Relaxed structures: Sc2AgGa2

One point defect at a time was put into Sc2AgGa2: Sc vacancy; Ga vacancy; H interstitial. The perfect cell has 30 atoms. Its lattice was held, and the atoms relaxed.

Sc2AgGa2 (P4/mbm), relaxed in r2SCAN+D3(BJ):
{"group": "P4/mbm", "cell": {"a": 6.716, "c": 4.1}, "sites": [["Ag", "2b", 0, 0, 0.5], ["Ga", "4h", 0.1331, 0.3669, 0.5], ["Sc", "4g", 0.1679, 0.6679, 0]]}

A neutral Sc vacancy in Sc2AgGa2 (P4/mbm), 30-atom cell, relaxed in r2SCAN:
{"group": "Amm2", "cell": {"a": 12.397, "b": 9.552, "c": 9.552}, "sites": [["Ag", "4e", 0.5, 0.25, 0.2499], ["Ag", "8f", 0.1783, 0.2476, 0.2508], ["Ga", "2b", 0.5, 0, 0.1326], ["Ga", "2b", 0.5, 0, 0.8683], ["Ga", "4c", 0.1567, 0, 0.8549], ["Ga", "4c", 0.1645, 0, 0.1301], ["Ga", "4e", 0.5, 0.1333, 0.5], ["Ga", "8f", 0.1623, 0.1307, 0.5039], ["Sc", "2a", 0, 0, 0.337], ["Sc", "4c", 0.3326, 0, 0.3323], ["Sc", "4c", 0.3331, 0, 0.6679], ["Sc", "4d", 0, 0.1668, 0.0035], ["Sc", "8f", 0.3313, 0.1676, 0.9996]]}

A neutral Sc vacancy in Sc2AgGa2 (P4/mbm), 30-atom cell, relaxed in PBEsol:
{"group": "Amm2", "cell": {"a": 12.211, "b": 9.495, "c": 9.495}, "sites": [["Ag", "4e", 0.5, 0.25, 0.2498], ["Ag", "8f", 0.177, 0.2463, 0.252], ["Ga", "2b", 0.5, 0, 0.1335], ["Ga", "2b", 0.5, 0, 0.8684], ["Ga", "4c", 0.1502, 0, 0.8492], ["Ga", "4c", 0.1649, 0, 0.1283], ["Ga", "4e", 0.5, 0.1338, 0.4995], ["Ga", "8f", 0.1618, 0.1306, 0.5062], ["Sc", "2a", 0, 0, 0.3346], ["Sc", "4c", 0.3314, 0, 0.3323], ["Sc", "4c", 0.3334, 0, 0.6686], ["Sc", "4d", 0, 0.1676, 0.0056], ["Sc", "8f", 0.3309, 0.1676, 0.9991]]}

A neutral Sc vacancy in Sc2AgGa2 (P4/mbm), 30-atom cell, relaxed in r2SCAN+D3(BJ):
{"group": "Amm2", "cell": {"a": 12.299, "b": 9.498, "c": 9.498}, "sites": [["Ag", "4e", 0.5, 0.25, 0.7498], ["Ag", "8f", 0.1771, 0.2471, 0.2514], ["Ga", "2b", 0.5, 0, 0.1328], ["Ga", "2b", 0.5, 0, 0.8686], ["Ga", "4c", 0.1548, 0, 0.8531], ["Ga", "4c", 0.1644, 0, 0.1292], ["Ga", "4e", 0.5, 0.1333, 0.4997], ["Ga", "8f", 0.1619, 0.1304, 0.5051], ["Sc", "2a", 0, 0, 0.3364], ["Sc", "4c", 0.332, 0, 0.3322], ["Sc", "4c", 0.3333, 0, 0.6682], ["Sc", "4d", 0, 0.1673, 0.0034], ["Sc", "8f", 0.3311, 0.1677, 0.9993]]}

A neutral Ga vacancy in Sc2AgGa2 (P4/mbm), 30-atom cell, relaxed in r2SCAN:
{"group": "Amm2", "cell": {"a": 12.397, "b": 9.552, "c": 9.552}, "sites": [["Ag", "4d", 0, 0.2463, 0.25], ["Ag", "8f", 0.3254, 0.25, 0.2517], ["Ga", "2a", 0, 0, 0.0948], ["Ga", "4c", 0.3288, 0, 0.8674], ["Ga", "4c", 0.3332, 0, 0.1353], ["Ga", "4d", 0, 0.134, 0.5015], ["Ga", "8f", 0.3338, 0.1321, 0.5015], ["Sc", "2b", 0.5, 0, 0.3342], ["Sc", "2b", 0.5, 0, 0.6698], ["Sc", "4c", 0.1609, 0, 0.6703], ["Sc", "4c", 0.1616, 0, 0.3287], ["Sc", "4e", 0.5, 0.1663, 0.0017], ["Sc", "8f", 0.1675, 0.1725, 0.003]]}

A neutral Ga vacancy in Sc2AgGa2 (P4/mbm), 30-atom cell, relaxed in PBEsol:
{"group": "Amm2", "cell": {"a": 12.211, "b": 9.495, "c": 9.495}, "sites": [["Ag", "4d", 0, 0.2475, 0.2494], ["Ag", "8f", 0.3268, 0.2497, 0.2517], ["Ga", "2a", 0, 0, 0.1018], ["Ga", "4c", 0.3287, 0, 0.8666], ["Ga", "4c", 0.3332, 0, 0.1346], ["Ga", "4d", 0, 0.1339, 0.4997], ["Ga", "8f", 0.333, 0.1323, 0.5022], ["Sc", "2b", 0.5, 0, 0.334], ["Sc", "2b", 0.5, 0, 0.6699], ["Sc", "4c", 0.1588, 0, 0.6722], ["Sc", "4c", 0.1624, 0, 0.3287], ["Sc", "4e", 0.5, 0.1667, 0.0011], ["Sc", "8f", 0.1667, 0.1712, 0.0018]]}

A neutral Ga vacancy in Sc2AgGa2 (P4/mbm), 30-atom cell, relaxed in r2SCAN+D3(BJ):
{"group": "Amm2", "cell": {"a": 12.299, "b": 9.498, "c": 9.498}, "sites": [["Ag", "4d", 0, 0.2473, 0.2502], ["Ag", "8f", 0.3259, 0.2498, 0.2517], ["Ga", "2a", 0, 0, 0.0957], ["Ga", "4c", 0.3288, 0, 0.8673], ["Ga", "4c", 0.3333, 0, 0.1349], ["Ga", "4d", 0, 0.1338, 0.5011], ["Ga", "8f", 0.3336, 0.132, 0.5018], ["Sc", "2b", 0.5, 0, 0.334], ["Sc", "2b", 0.5, 0, 0.6699], ["Sc", "4c", 0.1601, 0, 0.6715], ["Sc", "4c", 0.1617, 0, 0.3284], ["Sc", "4e", 0.5, 0.1666, 0.0015], ["Sc", "8f", 0.1672, 0.1722, 0.0025]]}

A neutral H interstitial in Sc2AgGa2 (P4/mbm), 30-atom cell, relaxed in r2SCAN:
{"group": "P4/m", "cell": {"a": 6.754, "c": 12.397}, "sites": [["Ag", "1b", 0, 0, 0.5], ["Ag", "1d", 0.5, 0.5, 0.5], ["Ag", "2g", 0, 0, 0.1714], ["Ag", "2h", 0.5, 0.5, 0.1668], ["Ga", "4k", 0.1333, 0.3669, 0.5], ["Ga", "8l", 0.1351, 0.3696, 0.1673], ["H", "1a", 0, 0, 0], ["Sc", "4j", 0.163, 0.6728, 0], ["Sc", "8l", 0.1668, 0.6685, 0.3333]]}

A neutral H interstitial in Sc2AgGa2 (P4/mbm), 30-atom cell, relaxed in PBEsol:
{"group": "P4/m", "cell": {"a": 6.714, "c": 12.211}, "sites": [["Ag", "1b", 0, 0, 0.5], ["Ag", "1d", 0.5, 0.5, 0.5], ["Ag", "2g", 0, 0, 0.1711], ["Ag", "2h", 0.5, 0.5, 0.1656], ["Ga", "4k", 0.1335, 0.3668, 0.5], ["Ga", "8l", 0.135, 0.3691, 0.1673], ["H", "1a", 0, 0, 0], ["Sc", "4j", 0.1637, 0.6722, 0], ["Sc", "8l", 0.167, 0.6687, 0.3333]]}

A neutral H interstitial in Sc2AgGa2 (P4/mbm), 30-atom cell, relaxed in r2SCAN+D3(BJ):
{"group": "P4/m", "cell": {"a": 6.716, "c": 12.299}, "sites": [["Ag", "1b", 0, 0, 0.5], ["Ag", "1d", 0.5, 0.5, 0.5], ["Ag", "2g", 0, 0, 0.1719], ["Ag", "2h", 0.5, 0.5, 0.1661], ["Ga", "4k", 0.1332, 0.3671, 0.5], ["Ga", "8l", 0.1349, 0.3696, 0.1673], ["H", "1a", 0, 0, 0], ["Sc", "4j", 0.1635, 0.6726, 0], ["Sc", "8l", 0.167, 0.6686, 0.3333]]}
